Relaxed structures: Li2MgMn3O8

In Li2MgMn3O8, every Mg atom was replaced by Ca, Co or Cu. Each began in the structure of Li2MgMn3O8, and the atoms and the lattice relaxed within its symmetry.

Li2CaMn3O8 (R-3m), spin-polarized, relaxed in r2SCAN:
{"group": "R-3m", "cell": {"a": 5.746, "c": 16.573}, "sites": [["Ca", "3b", 0, 0, 0.5], ["Li", "6c", 0, 0, 0.0858], ["Mn", "9e", 0, 0.5, 0], ["O", "6c", 0, 0, 0.2729], ["O", "18h", 0.0268, 0.5134, 0.2715]]}

Li2CoMn3O8 (R-3m), spin-polarized, unstable to distortion according to a learned potential, relaxed in PBE:
{"group": "R-3m", "cell": {"a": 5.737, "c": 14.143}, "sites": [["Co", "3b", 0, 0, 0.5], ["Li", "6c", 0, 0, 0.1247], ["Mn", "9e", 0, 0.5, 0], ["O", "6c", 0, 0, 0.2623], ["O", "18h", 0.036, 0.518, 0.2552]]}

Li2CuMn3O8 (R-3m), spin-polarized, relaxed in PBE (doubtful):
{"group": "R-3m", "cell": {"a": 5.756, "c": 14.703}, "sites": [["Cu", "3b", 0, 0, 0.5], ["Li", "6c", 0, 0, 0.1196], ["Mn", "9e", 0, 0.5, 0], ["O", "6c", 0, 0, 0.2635], ["O", "18h", 0.0288, 0.5144, 0.2626]]}
